Computed properties of RuRh2NiAl4 (P4mm)

The starting structure is that of NiAl (Pm-3m), with 1/2 of the Ni replaced by Rh and 1/4 of the Ni replaced by Ru in one ordered arrangement.

Structure relaxed by r2SCAN in our DFT code. Also run on that structure: the hybrid HSE06 (our DFT code). Relaxed separately: PBEsol (our DFT code) and the machine-learned potential SevenNet-0.

Computing times, on virtual CPUs of a shared AMD EPYC server
Method | k-points | One run
r2SCAN (our DFT code) | 12×12×3 | 68 s on 1 CPU
r2SCAN (VASP) | 12×12×3 | not given
PBEsol (our DFT code) | 12×12×3 | 32 s on 1 CPU
r2SCAN+rVV10 (our DFT code) | 12×12×3 | 32 s on 1 CPU
HSE06 (our DFT code) | 11×11×3 | 77 s on 4 CPUs
SevenNet-0 | n/a | under 1 s on 1 CPU
One run is the wall time to compute the 8-atom cell from scratch, at fixed geometry with those k-points, plus any analysis of its bands, orbitals and charges, which differs between methods.

The properties listed below are for a state with no moment on Ni. HSE06 tends to make a metal's bands too wide and its moments too large, so a GGA is often nearer to measurement. The density of states is a broadened average over interpolated bands, and can be 20% or more from the value at the Fermi level itself.

Property | r2SCAN | HSE06 | PBEsol | SevenNet-0
Formation energy (eV/atom) | −0.959 | n/a | −0.893 | −0.922
Volume per atom (Å³) | 12.87 | n/a | 12.81 | 13.20
Bulk modulus (GPa) | n/a | n/a | 203 | 183
Density of states at E_F (states/eV per atom) | 0.25 | 0.17 | 0.28 | n/a
Shear modulus (GPa) | n/a | n/a | 112 | 47
Debye temperature from elasticity (K) | n/a | n/a | 541 | 357
Highest phonon at Γ (cm⁻¹) | n/a | n/a | 412 | 372

It has no band gap in r2SCAN. It has none in HSE06 either.

At 0 K, PBEsol finds no imaginary vibration at the zone centre.

The crystal is tetragonal (P4mm). Its primitive cell in extended XYZ format, in Å:
8
Lattice="2.9779 0 0 0 2.9779 0 0 0 11.6148" pbc="T T T"
Al 1.489 1.489 1.426
Al 1.489 1.489 4.263
Al 1.489 1.489 7.271
Al 1.489 1.489 10.264
Ni 0 0 11.603
Ru 0 0 2.824
Rh 0 0 5.824
Rh 0 0 8.791